Relaxed structures: Cr4InAlC2

Films of Cr4InAlC2 with (11-20) faces were cut to different thicknesses. Each has the bulk's composition, and bare surfaces. The in-plane lattice was held at the bulk's, and all atoms relaxed.

The (11-20) surface of Cr4InAlC2 (P-6m2), 4.3 Å film, spin-polarized, relaxed in PBEsol:
24
Lattice="12.8347 0 0 0 4.9759 0 0 0 15.8729" pbc="T T F"
In 0 2.327 6.296
C 3.289 4.136 6.513
C 9.546 4.136 6.513
Al 6.417 1.033 6.609
Cr 2.155 0.607 6.651
Cr 10.68 0.607 6.651
Cr 4.424 2.646 6.916
Cr 8.411 2.646 6.916
Cr 4.287 0.063 7.936
Cr 8.548 0.063 7.936
C 3.12 1.622 7.936
C 9.715 1.622 7.936
Cr 2.226 3.32 7.936
Cr 10.609 3.32 7.936
Al 6.417 3.708 7.936
In 0 4.739 7.936
Cr 4.424 2.646 8.957
Cr 8.411 2.646 8.957
Cr 2.155 0.607 9.222
Cr 10.68 0.607 9.222
Al 6.417 1.033 9.264
C 3.289 4.136 9.359
C 9.546 4.136 9.359
In 0 2.327 9.576

The (11-20) surface of Cr4InAlC2 (P-6m2), 5.7 Å film, spin-polarized, relaxed in PBEsol:
32
Lattice="12.8347 0 0 0 4.9759 0 0 0 17.3093" pbc="T T F"
In 0 2.385 6.247
C 3.323 4.137 6.497
C 9.512 4.137 6.497
Cr 2.215 0.665 6.605
Cr 10.62 0.665 6.605
Al 6.417 0.873 6.608
Cr 4.44 2.647 6.682
Cr 8.395 2.647 6.682
C 3.273 1.666 7.879
C 9.562 1.666 7.879
Cr 2.291 3.313 7.936
Cr 10.544 3.313 7.936
In 0 4.817 7.881
Cr 4.312 0.034 7.958
Cr 8.523 0.034 7.958
Al 6.417 3.49 7.991
Al 6.417 1.002 9.319
Cr 2.291 0.825 9.374
Cr 10.544 0.825 9.374
In 0 2.329 9.428
Cr 4.312 2.522 9.352
Cr 8.523 2.522 9.352
C 3.273 4.154 9.43
C 9.562 4.154 9.43
Cr 4.44 0.159 10.627
Cr 8.395 0.159 10.627
Cr 2.215 3.153 10.705
Cr 10.62 3.153 10.705
Al 6.417 3.361 10.701
C 3.323 1.649 10.813
C 9.512 1.649 10.813
In 0 4.873 11.062

The (11-20) surface of Cr4InAlC2 (P-6m2), 7.2 Å film, spin-polarized, relaxed in PBEsol:
40
Lattice="12.8347 0 0 0 4.9759 0 0 0 18.7457" pbc="T T F"
In 0 2.374 6.198
C 3.348 4.144 6.519
C 9.487 4.144 6.519
Cr 2.263 0.698 6.566
Cr 10.571 0.698 6.566
Al 6.417 0.847 6.684
Cr 4.445 2.63 6.68
Cr 8.39 2.63 6.68
In 0 4.835 7.748
C 3.276 1.66 7.902
C 9.559 1.66 7.902
Cr 2.281 3.309 7.92
Cr 10.554 3.309 7.92
Cr 4.312 0.024 7.998
Cr 8.523 0.024 7.998
Al 6.417 3.457 8.003
Cr 2.248 0.861 9.373
Al 6.417 0.93 9.373
Cr 10.587 0.861 9.373
In 0 2.407 9.373
Cr 4.306 2.49 9.373
Cr 8.529 2.49 9.373
C 3.226 4.15 9.373
C 9.609 4.15 9.373
Cr 4.312 0.024 10.748
Cr 8.523 0.024 10.748
Al 6.417 3.457 10.743
C 3.276 1.66 10.844
C 9.559 1.66 10.844
Cr 2.281 3.309 10.826
Cr 10.554 3.309 10.826
In 0 4.835 10.997
Al 6.417 0.847 12.062
Cr 4.445 2.63 12.065
Cr 8.39 2.63 12.065
Cr 2.263 0.698 12.18
Cr 10.571 0.698 12.18
C 3.348 4.144 12.227
C 9.487 4.144 12.227
In 0 2.374 12.548
